Relaxed structures: MgCdZn4O6

One point defect at a time was put into MgCdZn4O6: O vacancy (next to 1 Cd, 1 Mg and 2 Zn); Cd-on-Zn antisite (site 2 of 2); Cd interstitial. The perfect cell has 36 atoms. Its lattice was held, and the atoms relaxed.

A neutral O vacancy (next to 1 Cd, 1 Mg and 2 Zn) in MgCdZn4O6 (P3), 36-atom cell, relaxed in r2SCAN:
35
Lattice="-2.8614 -4.956 5.2671 5.7227 0 5.2671 -2.8614 4.956 5.2671" pbc="T T T"
O -0.008 -0.008 1.977
O -2.07 -3.309 4.595
O 1.039 -1.502 4.602
O 3.908 -0.158 4.589
O -1.853 -0.08 4.633
O 0.75 1.653 4.603
Cd -2.656 1.969 5.104
Cd 2.829 1.646 5.228
Zn -0.182 3.28 5.188
Mg -0.019 -0.003 5.278
O -0.01 3.287 7.208
O -2.882 -1.665 7.27
O 2.863 -1.666 7.254
O -0.002 -0.01 7.258
O -2.851 1.65 7.405
O 0.001 -3.323 7.476
O 2.865 1.646 7.46
Zn -1.953 -3.311 7.906
Zn 0.98 -1.624 7.907
Zn 3.821 -0.053 7.933
Zn -1.899 -0.031 7.887
Zn 0.907 1.647 7.92
Zn -1.884 3.325 7.897
O 1.027 -1.524 9.87
O -1.85 -0.199 9.884
O 0.877 1.632 9.901
Zn 2.855 -1.614 10.532
Mg 0.019 -0.012 10.547
Cd -2.848 1.642 10.509
Zn 0.018 3.272 10.53
Mg 2.827 -4.908 10.555
O 0.027 -0.052 12.553
Zn -1.887 -0.074 13.147
Zn 0.941 1.64 13.138
Zn 0.99 -1.655 13.27

A neutral O vacancy (next to 1 Cd, 1 Mg and 2 Zn) in MgCdZn4O6 (P3), 36-atom cell, relaxed in PBEsol:
35
Lattice="-2.8557 -4.9462 5.2735 5.7114 0 5.2735 -2.8557 4.9462 5.2735" pbc="T T T"
O -0.008 -0.008 1.985
O -2.059 -3.294 4.595
O 1.037 -1.512 4.6
O 3.893 -0.153 4.592
O -1.857 -0.075 4.635
O 0.755 1.654 4.606
Cd -2.646 1.967 5.109
Cd 2.824 1.641 5.245
Zn -0.181 3.273 5.196
Mg -0.018 -0.006 5.287
O -0.009 3.28 7.212
O -2.877 -1.661 7.278
O 2.856 -1.664 7.26
O -0.002 -0.011 7.274
O -2.846 1.647 7.392
O 0.001 -3.317 7.478
O 2.859 1.643 7.466
Zn -1.948 -3.304 7.918
Zn 0.978 -1.623 7.921
Zn 3.814 -0.054 7.943
Zn -1.899 -0.027 7.898
Zn 0.905 1.645 7.931
Zn -1.882 3.314 7.902
O 1.023 -1.529 9.881
O -1.858 -0.194 9.891
O 0.888 1.633 9.91
Zn 2.849 -1.61 10.549
Cd -2.845 1.638 10.531
Zn 0.019 3.264 10.543
Mg 2.825 -4.9 10.568
Mg 0.017 -0.01 10.565
O 0.028 -0.052 12.579
Zn -1.886 -0.073 13.166
Zn 0.943 1.639 13.155
Zn 0.988 -1.656 13.292

A neutral O vacancy (next to 1 Cd, 1 Mg and 2 Zn) in MgCdZn4O6 (P3), 36-atom cell, relaxed in r2SCAN+D4:
35
Lattice="-2.8537 -4.9428 5.2476 5.7074 0 5.2476 -2.8537 4.9428 5.2476" pbc="T T T"
O -0.008 -0.009 1.967
O -2.064 -3.3 4.579
O 1.036 -1.495 4.585
O 3.9 -0.158 4.572
O -1.848 -0.079 4.618
O 0.745 1.65 4.586
Cd -2.65 1.966 5.086
Cd 2.82 1.641 5.208
Zn -0.19 3.274 5.163
Mg -0.019 -0.002 5.258
O -2.876 -1.66 7.245
O 2.856 -1.661 7.229
O -0.001 -0.01 7.232
O -0.011 3.277 7.178
O 0.001 -3.315 7.449
O -2.843 1.645 7.377
O 2.858 1.643 7.435
Zn -1.948 -3.303 7.875
Zn 0.977 -1.619 7.877
Zn 3.812 -0.052 7.903
Zn -1.893 -0.032 7.858
Zn 0.904 1.643 7.889
Zn -1.879 3.317 7.866
O 1.024 -1.52 9.834
O -1.843 -0.199 9.85
O 0.875 1.626 9.867
Mg 2.823 -4.899 10.511
Zn 2.847 -1.61 10.495
Mg 0.019 -0.014 10.511
Cd -2.839 1.638 10.469
Zn 0.019 3.264 10.491
O 0.029 -0.053 12.509
Zn -1.883 -0.075 13.095
Zn 0.938 1.635 13.088
Zn 0.988 -1.65 13.231

A neutral Cd-on-Zn antisite (site 2 of 2) in MgCdZn4O6 (P3), 36-atom cell, relaxed in r2SCAN:
{"group": "R3", "cell": {"a": 9.912, "c": 15.801}, "sites": [["Cd", "3a", 0, 0, 0.0013], ["Cd", "9b", 0.0013, 0.3369, 0.3317], ["Mg", "9b", 0.0016, 0.6632, 0], ["O", "3a", 0, 0, 0.138], ["O", "3a", 0, 0, 0.4591], ["O", "3a", 0, 0, 0.7922], ["O", "9b", 0.0001, 0.3316, 0.4723], ["O", "9b", 0.0002, 0.6646, 0.7908], ["O", "9b", 0.0885, 0.8762, 0.6242], ["O", "9b", 0.0955, 0.8818, 0.2933], ["O", "9b", 0.0993, 0.8682, 0.9526], ["Zn", "3a", 0, 0, 0.3328], ["Zn", "3a", 0, 0, 0.6659], ["Zn", "9b", 0.1045, 0.8856, 0.4995], ["Zn", "9b", 0.1071, 0.8848, 0.83], ["Zn", "9b", 0.1079, 0.8851, 0.1698]]}

A neutral Cd-on-Zn antisite (site 2 of 2) in MgCdZn4O6 (P3), 36-atom cell, relaxed in PBEsol:
{"group": "R3", "cell": {"a": 9.892, "c": 15.82}, "sites": [["Cd", "3a", 0, 0, 0.6684], ["Cd", "9b", 0.0012, 0.3368, 0.9989], ["Mg", "9b", 0.0013, 0.6633, 0.6669], ["O", "3a", 0, 0, 0.1256], ["O", "3a", 0, 0, 0.4584], ["O", "3a", 0, 0, 0.8045], ["O", "9b", 0, 0.3316, 0.1385], ["O", "9b", 0.0001, 0.6647, 0.458], ["O", "9b", 0.0896, 0.8773, 0.2905], ["O", "9b", 0.096, 0.8824, 0.9597], ["O", "9b", 0.1, 0.8693, 0.6191], ["Zn", "3a", 0, 0, 0.3326], ["Zn", "3a", 0, 0, 0.9996], ["Zn", "9b", 0.1048, 0.8859, 0.1663], ["Zn", "9b", 0.1073, 0.8853, 0.4968], ["Zn", "9b", 0.1082, 0.8852, 0.8365]]}

A neutral Cd interstitial in MgCdZn4O6 (P3), 36-atom cell, relaxed in r2SCAN:
37
Lattice="-2.8614 -4.956 5.2671 5.7227 0 5.2671 -2.8614 4.956 5.2671" pbc="T T T"
O -0.073 0.05 2.037
O 0.989 -1.387 4.505
O -1.824 3.65 4.504
O -1.861 -0.066 4.594
O 3.917 -0.038 4.556
O 0.739 1.744 4.579
O -1.957 -3.316 4.771
Zn 2.82 -1.516 5.102
Mg -0.023 0.096 5.166
Zn -0.014 3.316 5.336
Mg 5.626 0.063 5.38
Cd 0.172 -3.06 5.532
O 2.647 -1.247 7.052
O 0.037 0.093 7.131
O -2.924 -1.625 7.194
O -0.109 3.361 7.259
O -2.821 1.615 7.377
O 2.779 1.729 7.435
Zn -1.772 -0.073 7.605
O -0.06 -3.2 7.667
Zn -2.037 -3.246 7.89
Zn 0.922 -1.473 7.923
Zn 3.774 0.095 7.908
Zn 0.855 1.747 7.858
Zn -1.999 3.339 7.852
Zn -3.732 0.317 8.958
O -1.954 -0.056 9.741
O 0.693 1.716 9.824
O 1.033 -1.418 9.851
Mg -0.105 0.042 10.375
Cd 2.81 1.772 10.404
Cd -0.038 -3.231 10.451
Zn 2.861 -1.614 10.472
O -0.259 -0.112 12.295
Cd 0.614 1.861 12.873
Zn 0.855 -1.578 12.979
Zn -1.994 -0.003 13.156

A neutral Cd interstitial in MgCdZn4O6 (P3), 36-atom cell, relaxed in PBEsol:
37
Lattice="-2.8557 -4.9462 5.2735 5.7114 0 5.2735 -2.8557 4.9462 5.2735" pbc="T T T"
O -0.071 0.048 2.042
O 0.983 -1.4 4.506
O -1.822 3.634 4.506
O -1.864 -0.055 4.595
O 3.893 -0.037 4.55
O 0.75 1.744 4.575
O -1.97 -3.305 4.742
Zn 2.813 -1.52 5.111
Mg -0.02 0.096 5.173
Zn -0.014 3.305 5.341
Mg 5.604 0.061 5.385
Cd 0.152 -3.057 5.529
O 2.639 -1.235 7.058
O 0.041 0.098 7.143
O -2.915 -1.622 7.2
O -0.11 3.353 7.263
O -2.837 1.601 7.404
O 2.772 1.725 7.424
Zn -1.76 -0.078 7.628
O -0.057 -3.198 7.656
Zn -2.028 -3.241 7.897
Zn 0.915 -1.475 7.931
Zn 3.768 0.103 7.92
Zn 0.859 1.747 7.873
Zn -1.997 3.326 7.86
Zn -3.722 0.308 8.962
O -1.946 -0.054 9.762
O 0.712 1.718 9.834
O 1.03 -1.422 9.858
Mg -0.095 0.048 10.404
Cd 2.807 1.769 10.444
Cd -0.035 -3.223 10.464
Zn 2.854 -1.601 10.487
O -0.23 -0.094 12.337
Cd 0.602 1.876 12.906
Zn 0.857 -1.588 13.002
Zn -1.988 -0.004 13.165
